Relaxed structures: Ag9In2Bi

One point defect at a time was put into Ag9In2Bi: In vacancy; In interstitial. The perfect cell has 24 atoms. Its lattice was held, and the atoms relaxed.

A neutral In vacancy in Ag9In2Bi (P4/mmm), 24-atom cell, relaxed in r2SCAN:
{"group": "I4mm", "cell": {"a": 5.971, "c": 25.647}, "sites": [["Ag", "4b", 0, 0.5, 0.001], ["Ag", "4b", 0, 0.5, 0.1702], ["Ag", "4b", 0, 0.5, 0.3303], ["Ag", "8c", 0.2458, 0.2458, 0.4083], ["Ag", "8c", 0.2471, 0.2471, 0.2522], ["Ag", "8c", 0.2483, 0.2483, 0.0889], ["Bi", "2a", 0, 0, 0.497], ["Bi", "2a", 0, 0, 0.9993], ["In", "2a", 0, 0, 0.1714], ["In", "2a", 0, 0, 0.6687], ["In", "2a", 0, 0, 0.8317]]}

A neutral In vacancy in Ag9In2Bi (P4/mmm), 24-atom cell, relaxed in PBEsol:
{"group": "I4mm", "cell": {"a": 5.903, "c": 25.307}, "sites": [["Ag", "4b", 0, 0.5, 0.1705], ["Ag", "4b", 0, 0.5, 0.3305], ["Ag", "4b", 0, 0.5, 0.4998], ["Ag", "8c", 0.2453, 0.2453, 0.4087], ["Ag", "8c", 0.2467, 0.2467, 0.2524], ["Ag", "8c", 0.2485, 0.2485, 0.0885], ["Bi", "2a", 0, 0, 0.498], ["Bi", "2a", 0, 0, 0.9985], ["In", "2a", 0, 0, 0.1708], ["In", "2a", 0, 0, 0.669], ["In", "2a", 0, 0, 0.8319]]}

A neutral In interstitial in Ag9In2Bi (P4/mmm), 24-atom cell, relaxed in r2SCAN:
{"group": "I4mm", "cell": {"a": 5.971, "c": 25.647}, "sites": [["Ag", "2a", 0, 0, 0.0045], ["Ag", "2a", 0, 0, 0.1846], ["Ag", "2a", 0, 0, 0.3361], ["Ag", "2a", 0, 0, 0.5574], ["Ag", "2a", 0, 0, 0.6749], ["Ag", "2a", 0, 0, 0.8284], ["Ag", "8c", 0.2262, 0.2262, 0.1038], ["Ag", "8c", 0.2275, 0.2275, 0.9089], ["Ag", "8c", 0.2493, 0.2493, 0.756], ["Bi", "4b", 0, 0.5, 0.009], ["In", "2a", 0, 0, 0.4589], ["In", "4b", 0, 0.5, 0.1792], ["In", "4b", 0, 0.5, 0.3326]]}

A neutral In interstitial in Ag9In2Bi (P4/mmm), 24-atom cell, relaxed in PBEsol:
{"group": "I4mm", "cell": {"a": 5.903, "c": 25.307}, "sites": [["Ag", "2a", 0, 0, 0.0045], ["Ag", "2a", 0, 0, 0.1845], ["Ag", "2a", 0, 0, 0.3363], ["Ag", "2a", 0, 0, 0.5569], ["Ag", "2a", 0, 0, 0.6748], ["Ag", "2a", 0, 0, 0.8284], ["Ag", "8c", 0.2262, 0.2262, 0.1034], ["Ag", "8c", 0.227, 0.227, 0.9093], ["Ag", "8c", 0.2494, 0.2494, 0.756], ["Bi", "4b", 0, 0.5, 0.0093], ["In", "2a", 0, 0, 0.4584], ["In", "4b", 0, 0.5, 0.179], ["In", "4b", 0, 0.5, 0.3329]]}
